Relaxed structures: SiC

In SiC, one Si atom in 16 (site 1 of 2) was replaced by B, Al or Bi. All runs used one cell of 32 atoms, in which the atoms and the lattice relaxed.

B substituting for Si (site 1 of 2) in SiC (P63mc), 1 in 16, relaxed in PBEsol (VASP):
{"group": "P3m1", "cell": {"a": 6.118, "c": 10.008}, "sites": [["B", "1a", 0, 0, 0.9364], ["C", "1a", 0, 0, 0.7632], ["C", "1b", "1/3", "2/3", 0.2464], ["C", "1c", "2/3", "1/3", 0.001], ["C", "1c", "2/3", "1/3", 0.5], ["C", "3d", 0.1569, 0.3137, 0.9953], ["C", "3d", 0.1662, 0.3324, 0.5021], ["C", "3d", 0.3328, 0.1664, 0.2497], ["C", "3d", 0.5003, 0.0006, 0.75], ["Si", "1b", "1/3", "2/3", 0.4379], ["Si", "1c", "2/3", "1/3", 0.1882], ["Si", "1c", "2/3", "1/3", 0.6882], ["Si", "3d", 0.0005, 0.5003, 0.9382], ["Si", "3d", 0.1644, 0.3289, 0.6919], ["Si", "3d", 0.1651, 0.3302, 0.1835], ["Si", "3d", 0.3325, 0.1662, 0.4381]]}

Al substituting for Si (site 1 of 2) in SiC (P63mc), 1 in 16, relaxed in PBEsol (VASP):
{"group": "P3m1", "cell": {"a": 6.171, "c": 10.143}, "sites": [["Al", "1a", 0, 0, 0.9347], ["C", "1a", 0, 0, 0.7411], ["C", "1b", "1/3", "2/3", 0.253], ["C", "1c", "2/3", "1/3", 0.0006], ["C", "1c", "2/3", "1/3", 0.501], ["C", "3d", 0.0005, 0.5002, 0.7499], ["C", "3d", 0.1673, 0.3346, 0.4997], ["C", "3d", 0.1731, 0.3461, 0.0045], ["C", "3d", 0.3337, 0.1668, 0.2503], ["Si", "1b", "1/3", "2/3", 0.438], ["Si", "1c", "2/3", "1/3", 0.1875], ["Si", "1c", "2/3", "1/3", 0.6883], ["Si", "3d", 0.0014, 0.5007, 0.9375], ["Si", "3d", 0.1661, 0.3321, 0.6865], ["Si", "3d", 0.1675, 0.3351, 0.1882], ["Si", "3d", 0.3334, 0.1667, 0.438]]}

Bi substituting for Si (site 1 of 2) in SiC (P63mc), 1 in 16, relaxed in PBEsol (VASP):
{"group": "P3m1", "cell": {"a": 6.249, "c": 10.197}, "sites": [["Bi", "1a", 0, 0, 0.9368], ["C", "1a", 0, 0, 0.724], ["C", "1b", "1/3", "2/3", 0.256], ["C", "1c", "2/3", "1/3", 0], ["C", "1c", "2/3", "1/3", 0.5007], ["C", "3d", 0.0007, 0.5004, 0.7498], ["C", "3d", 0.1677, 0.3353, 0.4971], ["C", "3d", 0.1857, 0.3714, 0.0102], ["C", "3d", 0.3339, 0.1669, 0.2498], ["Si", "1b", "1/3", "2/3", 0.4384], ["Si", "1c", "2/3", "1/3", 0.1881], ["Si", "1c", "2/3", "1/3", 0.6876], ["Si", "3d", 0.0006, 0.5003, 0.9379], ["Si", "3d", 0.1694, 0.3388, 0.1948], ["Si", "3d", 0.17, 0.34, 0.6812], ["Si", "3d", 0.3342, 0.1671, 0.4379]]}
